Relaxed structures: TaCrN2

In TaCrN2, the spins of the Cr atoms were started parallel, alternating in sign from one plane of Cr to the next, or absent. Indices refer to the conventional cell of the ordered crystal (P3m1). The atoms, the lattice and the sizes of the moments relaxed in each state.

TaCrN2 (P3m1), spins ferromagnetic, relaxed in PBEsol (VASP):
{"group": "P3m1", "cell": {"a": 3.119, "c": 5.42}, "sites": [["Cr", "1b", "1/3", "2/3", 0.3962], ["N", "1a", 0, 0, 0.4697], ["N", "1b", "1/3", "2/3", 0.0412], ["Ta", "1a", 0, 0, 0.8429]]}

TaCrN2 (P3m1), spins alternating (0001) planes, relaxed in PBEsol (VASP):
{"group": "P3m1", "cell": {"a": 3.119, "c": 5.409}, "sites": [["Cr", "1a", 0, 0, 0.6014], ["N", "1a", 0, 0, 0.9586], ["N", "1c", "2/3", "1/3", 0.5324], ["Ta", "1c", "2/3", "1/3", 0.1577]]}

TaCrN2 (started in P3m1), spins alternating (10-10) planes, relaxed in PBEsol (VASP):
{"group": "Pm", "cell": {"a": 5.077, "b": 3.192, "c": 5.533, "beta": 90.04}, "sites": [["Cr", "1a", 0.5668, 0, 0.9999], ["Cr", "1b", 0.567, 0.5, 0.4999], ["N", "1a", 0.5574, 0, 0.3331], ["N", "1a", 0.9752, 0, 0.0001], ["N", "1b", 0.5575, 0.5, 0.8332], ["N", "1b", 0.9748, 0.5, 0.5001], ["Ta", "1a", 0.1507, 0, 0.3335], ["Ta", "1b", 0.1506, 0.5, 0.8334]]}

TaCrN2 (started in P3m1), spins alternating (10-11) planes, relaxed in PBEsol (VASP):
{"group": "Cm", "cell": {"a": 11.57, "b": 3.191, "c": 5.529, "beta": 118.54}, "sites": [["Cr", "2a", 0.2834, 0.5, 0.7832], ["Cr", "2a", 0.2837, 0, 0.2838], ["N", "2a", 0.2785, 0.5, 0.445], ["N", "2a", 0.2788, 0, 0.9458], ["N", "2a", 0.4873, 0, 0.4875], ["N", "2a", 0.4874, 0.5, 0.9872], ["Ta", "2a", 0.0753, 0.5, 0.242], ["Ta", "2a", 0.0756, 0, 0.7421]]}

TaCrN2 (P3m1), no spin, relaxed in PBEsol (VASP):
{"group": "P3m1", "cell": {"a": 3.193, "c": 5.076}, "sites": [["Cr", "1b", "1/3", "2/3", 0.433], ["N", "1a", 0, 0, 0.4424], ["N", "1b", "1/3", "2/3", 0.0253], ["Ta", "1a", 0, 0, 0.8493]]}
